Crystal record: Pb2Ge3C5 (C2)

Pb2Ge3C5 was modelled from Pb2Si3C5 (C2; itself made from SiC by substitution) by replacing Si by Ge.

Method
The geometry is from PBE (VASP, 520 eV cutoff) under symmetry constraints. Single-point runs followed with the hybrid HSE06@PBE (GPAW). Values from the machine-learned potential MACE-MPA-0 follow a separate relaxation.

Computing times, on virtual CPUs of a shared server
Method | k-points | One run
PBE (VASP) | 6×6×5 | not given
LAK (VASP) | 6×6×5 | not given
HSE06@PBE (GPAW) | 3×3×3 | 2.4 min on 2 CPUs
MACE-MPA-0 | n/a | under 1 s on 1 CPU
One run is the wall time to compute the 10-atom cell from scratch, at fixed geometry with those k-points, plus any analysis of its bands, orbitals and charges, which differs between methods.

Spin-orbit coupling is left out of the properties listed below, though the crystal holds Pb. The formation energy's elemental references include diamond-cubic C.

Structure
data_Pb2Ge3C5
_symmetry_space_group_name_H-M 'C2'
_symmetry_Int_Tables_number 5
_cell_length_a 10.837
_cell_length_b 4.894
_cell_length_c 7.676
_cell_angle_alpha 90
_cell_angle_beta 134.42
_cell_angle_gamma 90
loop_
_atom_site_label
_atom_site_fract_x
_atom_site_fract_y
_atom_site_fract_z
C1 0.312 0.3279 0.4303
C2 0.0717 0.3004 0.7645
C3 0 0.7392 0
Ge1 0.1067 0.5494 0.3097
Ge2 0 0.0546 0.5
Pb1 0.2007 0.0503 0.1064

Stability
At 0 K, MACE-MPA-0 finds no imaginary vibration in a supercell of 80 atoms. In PBE it is unstable against its elements.

Properties
Property | Method and value
Band gap (eV) | PBE gives 0.94, HSE06@PBE gives 1.72
Formation energy (eV/atom) | PBE gives 0.847, MACE-MPA-0 gives 0.823
Volume per atom (Å³) | PBE gives 14.54, MACE-MPA-0 gives 14.28
Bulk modulus (GPa) | MACE-MPA-0 gives 181
Harmonic-mean electron mass (m_e) | PBE gives 0.104
Harmonic-mean hole mass (m_e) | PBE gives 0.23

In PBE the gap is direct; the valence edge is mainly C p.